Crystal record: La2FeCoCGe2 (Cm)

The starting structure is a calculated one from the Open Quantum Materials Database.

Method
The geometry is from PBEsol (our DFT code, 420 eV cutoff) under symmetry constraints. Single-point runs followed with the hybrid HSE06 (our DFT code). Values from the machine-learned potential PET-OMat-S follow a separate relaxation.

Computing times, on virtual CPUs of a shared AMD EPYC server
Method | k-points | One run
PBEsol (our DFT code) | 10×10×6 | 2.1 min on 1 CPU
OFR2 (VASP) | 10×10×6 | not given
r2SCAN (VASP) | 10×10×6 | not given
HSE06 (our DFT code) | 10×10×6 | 2.9 min on 8 CPUs
PET-OMat-S | n/a | under 1 s on 1 CPU
One run is the wall time to compute the 7-atom cell from scratch, at fixed geometry with those k-points, plus any analysis of its bands, orbitals and charges, which differs between methods.

The properties listed below are for a state with no moment on Co or Fe. The formation energy's elemental references include diamond-cubic C. HSE06 tends to make a metal's bands too wide and its moments too large, so a GGA is often nearer to measurement. The density of states is a broadened average over interpolated bands, and can be 20% or more from the value at the Fermi level itself.

Structure
data_La2FeCoCGe2
_symmetry_space_group_name_H-M 'Cm'
_symmetry_Int_Tables_number 8
_cell_length_a 10.942
_cell_length_b 4.025
_cell_length_c 7.117
_cell_angle_alpha 90
_cell_angle_beta 127.9
_cell_angle_gamma 90
loop_
_atom_site_label
_atom_site_fract_x
_atom_site_fract_y
_atom_site_fract_z
C1 0.554 0 0.2946
Fe1 0.3716 0 0.2279
Co1 0.7432 0 0.3706
Ge1 0.3769 0 0.5623
Ge2 0.7382 0 0.035
La1 0.9995 0 0.9989
La2 0.1146 0 0.5961

Properties
Property | PBEsol | HSE06 | PET-OMat-S
Formation energy (eV/atom) | −0.616 | n/a | −0.589
Volume per atom (Å³) | 17.67 | n/a | 18.42
Bulk modulus (GPa) | 99 | n/a | 84
Density of states at E_F (states/eV per atom) | 0.65 | 0.36 | n/a
Shear modulus (GPa) | 49 | n/a | 46
Debye temperature from elasticity (K) | 327 | n/a | 320

It has no band gap in PBEsol. It has none in HSE06 either.

Stability
At 0 K, PBEsol finds no imaginary vibration at the zone centre.